Crystal record: La2FeO4 (Cmce)

The starting structure is that of Pr2CuO4 (Cmce), with Cu replaced by Fe, and Pr replaced by La.

VASP relaxed the atoms and the lattice in PBE+U, with PBE PAW potentials (O, Fe_pv, La), a 520 eV cutoff, Gaussian smearing of 0.05 eV, U = 5.3 eV on Fe d and 4×4×2 k-points along the computed cell's own vectors. r2SCAN was run once at that geometry, with no U, from the same starting spins. The spins are collinear and spin–orbit coupling is left out, so no moment has an orbital part. An atom's moment is the part within a sphere round it, so the atoms' moments needn't add up to the cell's. In a test, such moments on V to Ni lay typically 0.2 to 0.4 μB from measured ordered moments. In a test, a search of spin orders like the one below ended with antiparallel spins for three in four known antiferromagnets, and with parallel ones for seven in eight ferromagnets.

Computing times, on virtual CPUs of a shared Intel Xeon server
Method | k-points | Work | Runs | Total CPU time
PBE+U (VASP) | 4×4×2 | 1 cell of 28 atoms, relaxed | 9 | 11 h
r2SCAN (VASP) | 4×4×2 | 1 cell of 28 atoms, fixed geometry | 1 | 2.8 h
A total includes any relaxation, mostly from another method's geometry, and further runs for band edges, spin states, other properties or references, whose cells and meshes can differ.

A machine-learned potential finds that the relaxed structure, once disturbed, distorts and gains about 10 meV per atom or more. The PBE+U formation energy is against the pure elements, each relaxed by the same method but with no U on Fe. It includes the fitted corrections of Wang et al. (2021) that the Materials Project uses: −0.687 eV for each O and −2.256 eV for each Fe. In a test on known compounds, such values lay typically 0.05 eV per atom from measured enthalpies, and over 0.18 in one case of ten. It doesn't show whether the crystal is stable against other compounds.

Property | Method and value
Net spin moment of the 28-atom cell | PBE+U gives 0.00 μB, r2SCAN gives 0.00 μB
Formation energy | PBE+U gives −3.135 eV/atom
Volume | PBE+U gives 14.52 Å³ per atom

In PBE+U the state given has antiparallel spins that cancel, and a gap at the computed k-points. Its spins started with sizes of 5 μB on Fe. The cell was doubled to hold this order. The crystal was first relaxed from a start with parallel spins, and two other patterns of signs were then tried at that geometry. The lower lay 42 meV per atom of Fe below the first state, so it was relaxed in its turn and is the one given. The first had parallel spins, with a net moment of 16.00 μB for this cell. An order that wasn't tried may lie lower. The relaxation kept the symmetry of the atoms and their starting spins. Any distortions of under 0.02 Å were then averaged out.

The crystal is orthorhombic (Cmce). Its 28-atom cell in extended XYZ format, in Å:
28
Lattice="5.5053 0 0 0 0 5.9011 0 -12.5143 0" pbc="T T T"
O 2.753 -3.96 0.504
O 2.753 -8.555 5.397
O 2.753 -2.298 3.455
O 2.753 -10.217 2.446
O 1.376 -12.204 4.426
O 1.376 -0.31 1.475
O 4.129 -12.204 4.426
O 4.129 -0.31 1.475
O 0 -10.217 0.504
O 0 -2.298 5.397
O 0 -8.555 3.455
O 0 -3.96 2.446
O 4.129 -5.947 4.426
O 4.129 -6.567 1.475
O 1.376 -5.947 4.426
O 1.376 -6.567 1.475
Fe 0 0 0
Fe 2.753 0 2.951
Fe 2.753 -6.257 0
Fe 0 -6.257 2.951
La 2.753 -1.741 5.804
La 2.753 -10.773 0.097
La 2.753 -4.516 2.853
La 2.753 -7.998 3.048
La 0 -7.998 5.804
La 0 -4.516 0.097
La 0 -10.773 2.853
La 0 -1.741 3.048

Spin moments in μB, in the same order of atoms:
PBE+U: −0.02 −0.02 −0.02 −0.02 0.00 0.00 0.00 0.00 0.02 0.02 0.02 0.02 0.00 0.00 0.00 0.00 3.67 −3.67 −3.67 3.67 −0.01 −0.01 −0.01 −0.01 0.01 0.01 0.01 0.01
r2SCAN: −0.04 −0.04 −0.04 −0.04 0.00 0.00 0.00 0.00 0.04 0.04 0.04 0.04 0.00 0.00 0.00 0.00 3.52 −3.52 −3.52 3.52 −0.02 −0.02 −0.02 −0.02 0.02 0.02 0.02 0.02